Trigonal Cs3AgMoWO8 from first principles

Cs3AgMoWO8 was modelled from Cs3NaMo2O8 (P-3m1) by replacing 50% of the Mo by W in an ordered pattern, then replacing Na by Ag.

Our DFT code relaxed the cell in HSE06, with our DFT code's soft PAW datasets, plane waves to 420 eV, Gaussian smearing of 0.02 eV, and energies, forces and stresses corrected to twice the k-points along each axis by r2SCAN's change. A copy was also relaxed with r2SCAN (our DFT code) and the machine-learned potential PET-OMat-S.

Computing times, on virtual CPUs of a shared AMD EPYC server
Method | k-points | One run
HSE06 (our DFT code) | 3×3×2 | 94 s on 1 CPU
r2SCAN (our DFT code) | 5×5×3 | 70 s on 1 CPU
rSCAN (VASP) | 5×5×3 | not given
mTASK (VASP) | 5×5×3 | not given
DD-RSH-CAM (our DFT code) | 3×3×2 | 2.3 min on 1 CPU
HSE06+BSE (VASP) | 4×4×3 | not given
PET-OMat-S | n/a | under 1 s on 1 CPU
One run is the wall time to compute the 14-atom cell from scratch, at fixed geometry with those k-points, plus any analysis of its bands, orbitals and charges, which differs between methods. One run of DD-RSH-CAM (our DFT code) leaves out the run for its permittivity. Semilocal runs correct the energies, forces and stresses of HSE06 (our DFT code) for a coarse k-mesh, and a single run's time leaves them out. The time of a method with +BSE in its name includes its semilocal bands and screening, but not the run whose gap it borrows.

A machine-learned potential finds that this structure, once disturbed, distorts and gains at least 13 meV per atom. Spin-orbit coupling is left out of the properties listed below, though the crystal holds W. The HSE06 k-mesh is coarse, which can put its gap about 0.05 eV off.

The crystal is trigonal (P3m1). Its primitive cell in POSCAR format:
Cs3AgMoWO8
1.0
-3.213 -5.5652 0
6.4261 0 0
0 0 8.3166
O Ag W Mo Cs
8 1 1 1 3
Direct
0.3333 0.6667 0.9801
0.6667 0.3333 0.0222
0.1832 0.8168 0.6945
0.8155 0.1845 0.3051
0.1832 0.3665 0.6945
0.8155 0.631 0.3051
0.6335 0.8168 0.6945
0.369 0.1845 0.3051
0 0 0.4996
0.3333 0.6667 0.7687
0.6667 0.3333 0.2314
0 0 0.0013
0.3333 0.6667 0.3293
0.6667 0.3333 0.6685

Method | Band gap (eV) | Formation energy (eV/atom) | Volume per atom (Å³) | Highest TO phonon at Γ (cm⁻¹)
HSE06 | 5.51 | −1.918 | 21.24 | 961
r2SCAN | 4.07 | −2.083 | 20.46 | 936
PET-OMat-S | n/a | n/a | 21.79 | 873

The hybrid DD-RSH-CAM in our DFT code disagrees on the band gap, giving 7.95 eV. Excitons were added by the Bethe-Salpeter equation (HSE06+BSE, in VASP), on PBEsol bands moved rigidly to the gap of HSE06. In tests, such excitons' binding energies lay up to 35% above those of published calculations. The ions are held still. In a polar crystal their screening weakens the real binding, at times severalfold if it is well under 1 eV. The equation's k-mesh and limited bands can put its refractive index 5% off, or 10% near the absorption edge. HSE06's gap is often 1 to 3 eV too narrow in a wide-gap crystal, and about 1 eV in a thin film, which puts the excitons too low by as much, and an index up to 15% too high. In HSE06+BSE, the lowest direct exciton's binding energy is 1.98 eV and the mean refractive index at 589 nm is 1.84. The binding energy counts from the smallest direct gap, and that exciton is dark or weak.

At 0 K, HSE06 finds no imaginary vibration at the zone centre, though PBEsol in our DFT code finds it unstable against strain.